Relaxed structures: PbSi4Ge5

One point defect at a time was put into PbSi4Ge5: Pb-on-Si antisite (site 4 of 4); Ge vacancy (site 4 of 5). The perfect cell has 30 atoms. Its lattice was held, and the atoms relaxed.

PbSi4Ge5 (Cm), relaxed in PBEsol (VASP):
{"group": "Cm", "cell": {"a": 6.919, "b": 3.995, "c": 16.784, "beta": 97.9}, "sites": [["Ge", "2a", 0.0503, 0.5, 0.6509], ["Ge", "2a", 0.1532, 0, 0.4598], ["Ge", "2a", 0.2569, 0.5, 0.2703], ["Ge", "2a", 0.3439, 0, 0.0317], ["Ge", "2a", 0.4472, 0.5, 0.8416], ["Pb", "2a", 0.3985, 0, 0.1955], ["Si", "2a", 0.0986, 0.5, 0.7957], ["Si", "2a", 0.2016, 0, 0.6048], ["Si", "2a", 0.3043, 0.5, 0.4132], ["Si", "2a", 0.4955, 0.5, 0.9864]]}

A neutral Pb-on-Si antisite (site 4 of 4) in PbSi4Ge5 (Cm), 30-atom cell, relaxed in PBEsol (VASP):
30
Lattice="5.9918 -3.4594 0 5.9918 3.4594 0 -1.9973 1.1531 16.6253" pbc="T T T"
Ge 2.011 -1.161 0.554
Ge 5.978 -1.16 0.582
Ge 3.993 2.322 0.582
Pb 2.015 -1.163 3.244
Pb 5.976 -1.166 3.284
Pb 3.998 2.327 3.284
Ge 3.98 -2.298 4.515
Ge 2.001 1.137 4.468
Ge 6.008 1.158 4.468
Si 1.998 1.137 6.836
Si 6.007 1.16 6.836
Si 3.981 -2.298 6.871
Ge -0.014 0.008 7.6
Ge 4.016 0.017 7.601
Ge 7.985 -0.027 7.601
Si -0.019 0.011 9.996
Si 4.017 0.015 9.997
Si 7.987 -0.027 9.997
Ge 1.999 -1.154 10.59
Ge 5.991 -1.155 10.811
Ge 3.995 2.308 10.811
Pb 1.994 -1.151 13.237
Si 5.989 -1.153 13.228
Si 3.993 2.309 13.228
Ge 4.172 -2.409 14.084
Ge 5.807 1.047 14.082
Ge 1.996 1.366 14.082
Si -1.978 1.142 16.461
Si 5.966 1.135 16.459
Si 2 1.184 16.459

A neutral Ge vacancy (site 4 of 5) in PbSi4Ge5 (Cm), 30-atom cell, relaxed in PBEsol (VASP):
29
Lattice="5.9918 -3.4594 0 5.9918 3.4594 0 -1.9973 1.1531 16.6253" pbc="T T T"
Ge 6.014 -1.147 0.445
Ge 4 2.284 0.445
Ge 1.988 -1.148 0.474
Pb 5.996 -1.145 3.242
Pb 3.99 2.299 3.242
Pb 1.99 -1.149 3.285
Ge 4.013 -2.317 4.63
Ge 5.969 1.147 4.64
Ge 1.991 1.176 4.64
Si 4.008 -2.314 7.044
Si 5.975 1.146 7.049
Si 1.995 1.172 7.049
Ge 0.027 -0.015 7.857
Ge 3.962 -0.017 7.858
Ge 7.988 0.036 7.858
Si 0.069 -0.04 10.301
Si 3.914 -0.042 10.305
Si 7.985 0.091 10.305
Ge 5.987 -1.151 10.97
Ge 3.99 2.309 10.97
Si 1.989 -1.148 11.311
Si 5.996 -1.157 13.37
Si 4 2.305 13.37
Ge 3.795 -2.191 13.845
Ge 2.002 0.914 13.832
Ge 6.201 1.269 13.832
Si 3.977 -2.296 16.289
Si 1.998 1.11 16.282
Si 6.03 1.174 16.282
